Relaxed structures: Ir2NiGa

In Ir2NiGa, every Ir atom was replaced by Ru, Pd or Au. Each began in the structure of Ir2NiGa, and the atoms and the lattice relaxed within its symmetry.

Ir2NiGa (P4/mmm), relaxed in PBEsol (our DFT code):
{"group": "P4/mmm", "cell": {"a": 4.182, "c": 2.956}, "sites": [["Ga", "1c", 0.5, 0.5, 0], ["Ir", "2e", 0, 0.5, 0.5], ["Ni", "1a", 0, 0, 0]]}

Ir2NiGa (P4/mmm), relaxed in r2SCAN (our DFT code):
{"group": "P4/mmm", "cell": {"a": 4.19, "c": 2.969}, "sites": [["Ga", "1c", 0.5, 0.5, 0], ["Ir", "2e", 0, 0.5, 0.5], ["Ni", "1a", 0, 0, 0]]}

Ir2NiGa (P4/mmm), relaxed in OFR2 (VASP):
{"group": "P4/mmm", "cell": {"a": 4.18, "c": 2.962}, "sites": [["Ga", "1c", 0.5, 0.5, 0], ["Ir", "2e", 0, 0.5, 0.5], ["Ni", "1a", 0, 0, 0]]}

Ir2NiGa (P4/mmm), relaxed in HSE06 (our DFT code):
{"group": "P4/mmm", "cell": {"a": 4.168, "c": 2.978}, "sites": [["Ga", "1c", 0.5, 0.5, 0], ["Ir", "2e", 0, 0.5, 0.5], ["Ni", "1a", 0, 0, 0]]}

Ru2NiGa (P4/mmm), unstable to distortion according to a learned potential, relaxed in r2SCAN (our DFT code):
{"group": "P4/mmm", "cell": {"a": 4.147, "c": 2.969}, "sites": [["Ga", "1c", 0.5, 0.5, 0], ["Ni", "1a", 0, 0, 0], ["Ru", "2e", 0, 0.5, 0.5]]}

Ru2NiGa (P4/mmm), unstable to distortion according to a learned potential, relaxed in OFR2 (VASP):
{"group": "P4/mmm", "cell": {"a": 4.132, "c": 2.961}, "sites": [["Ga", "1c", 0.5, 0.5, 0], ["Ni", "1a", 0, 0, 0], ["Ru", "2e", 0, 0.5, 0.5]]}

Ru2NiGa (P4/mmm), unstable to distortion according to a learned potential, relaxed in HSE06 (our DFT code):
{"group": "P4/mmm", "cell": {"a": 4.142, "c": 2.944}, "sites": [["Ga", "1c", 0.5, 0.5, 0], ["Ni", "1a", 0, 0, 0], ["Ru", "2e", 0, 0.5, 0.5]]}

Pd2NiGa (P4/mmm), spin-polarized, unstable to distortion according to a learned potential, relaxed in PBEsol (our DFT code):
{"group": "P4/mmm", "cell": {"a": 3.88, "c": 3.533}, "sites": [["Ga", "1c", 0.5, 0.5, 0], ["Ni", "1a", 0, 0, 0], ["Pd", "2e", 0, 0.5, 0.5]]}

Pd2NiGa (P4/mmm), spin-polarized, unstable to distortion according to a learned potential, relaxed in OFR2 (VASP):
{"group": "P4/mmm", "cell": {"a": 3.874, "c": 3.547}, "sites": [["Ga", "1c", 0.5, 0.5, 0], ["Ni", "1a", 0, 0, 0], ["Pd", "2e", 0, 0.5, 0.5]]}

Pd2NiGa (P4/mmm), spin-polarized, unstable to distortion according to a learned potential, relaxed in HSE06 (our DFT code):
{"group": "P4/mmm", "cell": {"a": 3.933, "c": 3.571}, "sites": [["Ga", "1c", 0.5, 0.5, 0], ["Ni", "1a", 0, 0, 0], ["Pd", "2e", 0, 0.5, 0.5]]}

Au2NiGa (P4/mmm), unstable to distortion according to a learned potential, relaxed in r2SCAN (our DFT code):
{"group": "P4/mmm", "cell": {"a": 4.065, "c": 3.627}, "sites": [["Au", "2e", 0, 0.5, 0.5], ["Ga", "1c", 0.5, 0.5, 0], ["Ni", "1a", 0, 0, 0]]}

Au2NiGa (P4/mmm), unstable to distortion according to a learned potential, relaxed in OFR2 (VASP):
{"group": "P4/mmm", "cell": {"a": 4.035, "c": 3.619}, "sites": [["Au", "2e", 0, 0.5, 0.5], ["Ga", "1c", 0.5, 0.5, 0], ["Ni", "1a", 0, 0, 0]]}

Au2NiGa (P4/mmm), unstable to distortion according to a learned potential, relaxed in HSE06 (our DFT code):
{"group": "P4/mmm", "cell": {"a": 4.072, "c": 3.626}, "sites": [["Au", "2e", 0, 0.5, 0.5], ["Ga", "1c", 0.5, 0.5, 0], ["Ni", "1a", 0, 0, 0]]}

Au2NiGa (P4/mmm), held on the lattice of Ir2NiGa, spin-polarized, relaxed in PBEsol (our DFT code):
{"group": "P4/mmm", "cell": {"a": 4.182, "c": 2.956}, "sites": [["Au", "2e", 0, 0.5, 0.5], ["Ga", "1c", 0.5, 0.5, 0], ["Ni", "1a", 0, 0, 0]]}

Au2NiGa (P4/mmm), held on the lattice of Ir2NiGa, spin-polarized, relaxed in r2SCAN (our DFT code):
{"group": "P4/mmm", "cell": {"a": 4.19, "c": 2.969}, "sites": [["Au", "2e", 0, 0.5, 0.5], ["Ga", "1c", 0.5, 0.5, 0], ["Ni", "1a", 0, 0, 0]]}

Au2NiGa (P4/mmm), held on the lattice of Ir2NiGa, spin-polarized, relaxed in OFR2 (VASP):
{"group": "P4/mmm", "cell": {"a": 4.18, "c": 2.962}, "sites": [["Au", "2e", 0, 0.5, 0.5], ["Ga", "1c", 0.5, 0.5, 0], ["Ni", "1a", 0, 0, 0]]}

Au2NiGa (P4/mmm), held on the lattice of Ir2NiGa, spin-polarized, relaxed in HSE06 (our DFT code):
{"group": "P4/mmm", "cell": {"a": 4.168, "c": 2.978}, "sites": [["Au", "2e", 0, 0.5, 0.5], ["Ga", "1c", 0.5, 0.5, 0], ["Ni", "1a", 0, 0, 0]]}
